Relaxed structures: MnBi2Se2Te2

In a sheet of MnBi2Se2Te2, one Bi atom in 8 was replaced by Ge or Zr. All runs used one cell of 28 atoms, in which the atoms and the in-plane lattice relaxed.

A sheet of MnBi2Se2Te2, spin-polarized, relaxed in PBE (VASP):
28
Lattice="8.4649 0 0 -4.2324 7.3308 0 0 0 23.5125" pbc="T T F"
Se 0 0 6.456
Se 4.232 0 6.456
Se -2.116 3.665 6.456
Se 2.116 3.665 6.456
Bi 2.116 1.222 7.972
Bi 6.349 1.222 7.972
Bi 0 4.887 7.972
Bi 4.232 4.887 7.972
Te 0 2.444 10.193
Te 4.232 2.444 10.193
Te -2.116 6.109 10.193
Te 2.116 6.109 10.193
Mn 0 0 11.756
Mn 4.232 0 11.756
Mn -2.116 3.665 11.756
Mn 2.116 3.665 11.756
Te 2.116 1.222 13.319
Te 6.349 1.222 13.319
Te 0 4.887 13.319
Te 4.232 4.887 13.319
Bi 0 2.444 15.541
Bi 4.232 2.444 15.541
Bi -2.116 6.109 15.541
Bi 2.116 6.109 15.541
Se 0 0 17.057
Se 4.232 0 17.057
Se -2.116 3.665 17.057
Se 2.116 3.665 17.057

Ge substituting for Bi in a sheet of MnBi2Se2Te2, 1 in 8, spin-polarized, relaxed in PBE (VASP):
28
Lattice="8.347 0 0 -4.1735 7.2287 0 0 0 23.5125" pbc="T T F"
Se 0 0.011 6.362
Se 4.173 0 6.378
Se -2.077 3.609 6.362
Se 2.077 3.609 6.362
Bi 2.081 1.208 7.92
Bi 6.266 1.208 7.92
Bi 0 4.812 7.92
Bi 4.173 4.819 7.909
Te 0 2.41 10.178
Te 4.173 2.42 10.189
Te -2.095 6.019 10.189
Te 2.095 6.019 10.189
Mn 0 0.008 11.79
Mn 4.173 0 11.788
Mn -2.08 3.61 11.79
Mn 2.08 3.61 11.79
Te 2.112 1.19 13.283
Te 6.235 1.19 13.283
Te 0 4.849 13.283
Te 4.173 4.819 13.347
Bi 4.173 2.412 15.634
Bi -2.089 6.023 15.634
Bi 2.089 6.023 15.634
Ge 0 2.41 15.669
Se 0 0.135 17.067
Se -1.97 3.547 17.067
Se 1.97 3.547 17.067
Se 4.173 0 17.17

Zr substituting for Bi in a sheet of MnBi2Se2Te2, 1 in 8, spin-polarized, relaxed in PBE (VASP):
28
Lattice="8.4311 0 0 -4.2156 7.3016 0 0 0 23.5125" pbc="T T F"
Se 4.216 0 6.473
Se 2.114 3.654 6.469
Se 6.318 3.654 6.469
Se 4.216 7.295 6.469
Bi 2.111 1.215 7.99
Bi 6.32 1.215 7.99
Bi 0 4.871 7.99
Bi 4.216 4.868 7.979
Te 0 2.434 10.248
Te 4.216 2.425 10.224
Te -2.1 6.089 10.224
Te 2.1 6.089 10.224
Mn 4.216 0 11.777
Mn 2.119 3.657 11.765
Mn 6.312 3.657 11.765
Mn 4.216 7.289 11.765
Te 4.216 4.868 13.345
Te 2.057 1.246 13.4
Te 6.374 1.246 13.4
Te 0 4.809 13.4
Zr 0 2.434 15.422
Bi 4.216 2.412 15.547
Bi -2.089 6.096 15.547
Bi 2.089 6.096 15.547
Se 0 0.231 16.888
Se -1.907 3.535 16.888
Se 1.907 3.535 16.888
Se 4.216 0 17.083
